Relaxed structures: K2Ag2GeSe4

In K2Ag2GeSe4, every Ag atom was replaced by Li, Na or Au. Each began in the structure of K2Ag2GeSe4, and the atoms and the lattice relaxed within its symmetry.

K2Ag2GeSe4 (Fddd), relaxed in PBE:
{"group": "Fddd", "origin": 2, "cell": {"a": 6.713, "b": 14.128, "c": 22.165}, "sites": [["Ag", "16g", 0.125, 0.125, 0.0536], ["Ge", "8b", 0.125, 0.125, 0.625], ["K", "16g", 0.125, 0.125, 0.439], ["Se", "32h", 0.0718, 0.2701, 0.9367]]}

K2Li2GeSe4 (Fddd), relaxed in r2SCAN:
{"group": "Fddd", "origin": 2, "cell": {"a": 6.56, "b": 13.649, "c": 21.508}, "sites": [["Ge", "8b", 0.125, 0.125, 0.625], ["K", "16g", 0.125, 0.125, 0.4354], ["Li", "16g", 0.125, 0.125, 0.0196], ["Se", "32h", 0.0841, 0.2739, 0.9374]]}

K2Na2GeSe4 (Fddd), unstable to distortion according to a learned potential, relaxed in r2SCAN:
{"group": "Fddd", "origin": 2, "cell": {"a": 7.291, "b": 14.273, "c": 21.2}, "sites": [["Ge", "8b", 0.125, 0.125, 0.625], ["K", "16g", 0.125, 0.125, 0.4352], ["Na", "16g", 0.125, 0.125, 0.0284], ["Se", "32h", 0.0599, 0.2742, 0.9362]]}

K2Au2GeSe4 (Fddd), relaxed in r2SCAN:
{"group": "Fddd", "origin": 2, "cell": {"a": 6.431, "b": 13.754, "c": 23.242}, "sites": [["Au", "16g", 0.125, 0.125, 0.0581], ["Ge", "8b", 0.125, 0.125, 0.625], ["K", "16g", 0.125, 0.125, 0.4427], ["Se", "32h", 0.0726, 0.2688, 0.9349]]}

K2Au2GeSe4 (Fddd), held on the lattice of K2Ag2GeSe4, relaxed in PBE:
{"group": "Fddd", "origin": 2, "cell": {"a": 6.713, "b": 14.128, "c": 22.165}, "sites": [["Au", "16g", 0.125, 0.125, 0.0568], ["Ge", "8b", 0.125, 0.125, 0.625], ["K", "16g", 0.125, 0.125, 0.439], ["Se", "32h", 0.0758, 0.2726, 0.9377]]}

K2Au2GeSe4 (Fddd), held on the lattice of K2Ag2GeSe4, relaxed in r2SCAN:
{"group": "Fddd", "origin": 2, "cell": {"a": 6.665, "b": 13.875, "c": 21.873}, "sites": [["Au", "16g", 0.125, 0.125, 0.0569], ["Ge", "8b", 0.125, 0.125, 0.625], ["K", "16g", 0.125, 0.125, 0.4387], ["Se", "32h", 0.0745, 0.2719, 0.9375]]}
